Relaxed structures: InGaSSe

One point defect at a time was put into InGaSSe: S vacancy; Se vacancy; Ga interstitial. The perfect cell has 32 atoms. Its lattice was held, and the atoms relaxed.

InGaSSe (P-6m2), relaxed in PBE+D3(BJ) (GPAW):
{"group": "P-6m2", "cell": {"a": 3.811, "c": 16.067}, "sites": [["Ga", "2i", "2/3", "1/3", 0.0765], ["In", "2g", 0, 0, 0.4139], ["S", "2h", "1/3", "2/3", 0.1384], ["Se", "2i", "2/3", "1/3", 0.3266]]}

A neutral S vacancy in InGaSSe (P-6m2), 32-atom cell, relaxed in PBE+D3(BJ) (GPAW):
{"group": "P3m1", "cell": {"a": 7.622, "c": 16.067}, "sites": [["Ga", "1c", "2/3", "1/3", 0.0727], ["Ga", "1c", "2/3", "1/3", 0.9198], ["Ga", "3d", 0.1684, 0.3367, 0.075], ["Ga", "3d", 0.174, 0.348, 0.9192], ["In", "1a", 0, 0, 0.4182], ["In", "1a", 0, 0, 0.5917], ["In", "3d", 0.0004, 0.5002, 0.5875], ["In", "3d", 0.5, 0.0001, 0.4151], ["S", "1b", "1/3", "2/3", 0.1395], ["S", "3d", 0.3319, 0.166, 0.8605], ["S", "3d", 0.3343, 0.1672, 0.1352], ["Se", "1c", "2/3", "1/3", 0.3276], ["Se", "1c", "2/3", "1/3", 0.6743], ["Se", "3d", 0.1655, 0.331, 0.3287], ["Se", "3d", 0.1687, 0.3374, 0.6767]]}

A neutral Se vacancy in InGaSSe (P-6m2), 32-atom cell, relaxed in PBE+D3(BJ) (GPAW):
{"group": "P3m1", "cell": {"a": 7.622, "c": 16.067}, "sites": [["Ga", "1a", 0, 0, 0.0758], ["Ga", "1a", 0, 0, 0.9226], ["Ga", "3d", 0.001, 0.5005, 0.9209], ["Ga", "3d", 0.0012, 0.5006, 0.0744], ["In", "1b", "1/3", "2/3", 0.415], ["In", "1b", "1/3", "2/3", 0.587], ["In", "3d", 0.2934, 0.1467, 0.5916], ["In", "3d", 0.3277, 0.1639, 0.4167], ["S", "1c", "2/3", "1/3", 0.1354], ["S", "1c", "2/3", "1/3", 0.8604], ["S", "3d", 0.1656, 0.3312, 0.8588], ["S", "3d", 0.167, 0.334, 0.137], ["Se", "1a", 0, 0, 0.3245], ["Se", "3d", 0.5011, 0.0023, 0.3298], ["Se", "3d", 0.5015, 0.003, 0.6727]]}

A neutral Ga interstitial in InGaSSe (P-6m2), 32-atom cell, relaxed in PBE+D3(BJ) (GPAW):
{"group": "P3m1", "cell": {"a": 7.622, "c": 16.067}, "sites": [["Ga", "1a", 0, 0, 0.0858], ["Ga", "1a", 0, 0, 0.9339], ["Ga", "1b", "1/3", "2/3", 0.7724], ["Ga", "3d", 0.5013, 0.0025, 0.0846], ["Ga", "3d", 0.5043, 0.0086, 0.9323], ["In", "1b", "1/3", "2/3", 0.4007], ["In", "1b", "1/3", "2/3", 0.5707], ["In", "3d", 0.3219, 0.161, 0.5779], ["In", "3d", 0.3285, 0.1642, 0.4064], ["S", "1c", "2/3", "1/3", 0.1466], ["S", "1c", "2/3", "1/3", 0.8646], ["S", "3d", 0.1661, 0.3322, 0.8719], ["S", "3d", 0.1675, 0.335, 0.1448], ["Se", "1a", 0, 0, 0.3168], ["Se", "1a", 0, 0, 0.6736], ["Se", "3d", 0.5003, 0.0005, 0.6637], ["Se", "3d", 0.5026, 0.0052, 0.3195]]}
